Crystal record: C7NH3Se (P1)

C7NH3Se was modelled from C7NH3S (P1) by replacing S by Se.

How was it computed?
Structure relaxed by r2SCAN+D3(BJ) in our DFT code. Also run on that structure: the hybrid HSE06+D3(BJ) (VASP).

Computing times, on virtual CPUs of a shared AMD EPYC server
Method | k-points | One run
r2SCAN+D3(BJ) (our DFT code) | 6×4×2 | 1.8 min on 1 CPU
r2SCAN+rVV10 (VASP) | 6×4×2 | not given
HSE06+D3(BJ) (VASP) | 4×2×1 | not given
DD-RSH-CAM (VASP) | 4×2×1 | not given
One run is the wall time to compute the 24-atom cell from scratch, at fixed geometry with those k-points, plus any analysis of its bands, orbitals and charges, which differs between methods. One run of DD-RSH-CAM (VASP) leaves out the run for its permittivity.

The formation energy's elemental references include diamond-cubic C.

Where are the atoms?
The crystal is triclinic (P1). Its primitive cell in POSCAR format:
C7NH3Se
1.0
3.7288 1.0988 -0.3743
1.8742 6.7664 -0.134
-1.3272 -0.0607 12.2969
H C N Se
6 14 2 2
Direct
0.8884 0.2115 0.9178
0.1306 0.5439 0.9545
0.1637 0.4898 0.7579
0.0638 0.6895 0.4137
0.9269 0.3802 0.2688
0.953 0.3276 0.4662
0.946 0.0562 0.8816
0.0033 0.8827 0.9484
0.0822 0.6791 0.9026
0.1034 0.6464 0.7928
0.0462 0.8177 0.7246
0.0038 0.9786 0.5674
0.9675 0.0224 0.7713
0.003 0.0061 0.4519
0.034 0.8385 0.3808
0.0168 0.8715 0.27
0.9883 0.9135 0.0647
0.9699 0.0693 0.2271
0.9506 0.2321 0.3002
0.9654 0.2006 0.4104
0.0628 0.8004 0.6147
0.9536 0.0865 0.1163
0.8956 0.2208 0.6617
0.0464 0.6819 0.1556

What is known of its stability?
At 0 K, r2SCAN+D3(BJ) finds no imaginary vibration at the zone centre, though rVV10 in our DFT code finds almost no stiffness against one strain. In r2SCAN+D3(BJ) it is unstable against its elements.

What does the calculation predict?
Property | Method and value
Band gap (eV) | r2SCAN+D3(BJ) gives 1.70, HSE06+D3(BJ) gives 2.27
Formation energy (eV/atom) | r2SCAN+D3(BJ) gives 0.067
Volume per atom (Å³) | r2SCAN+D3(BJ) gives 11.74

In r2SCAN+D3(BJ) the valence edge is mainly C p; the conduction edge is mainly C p.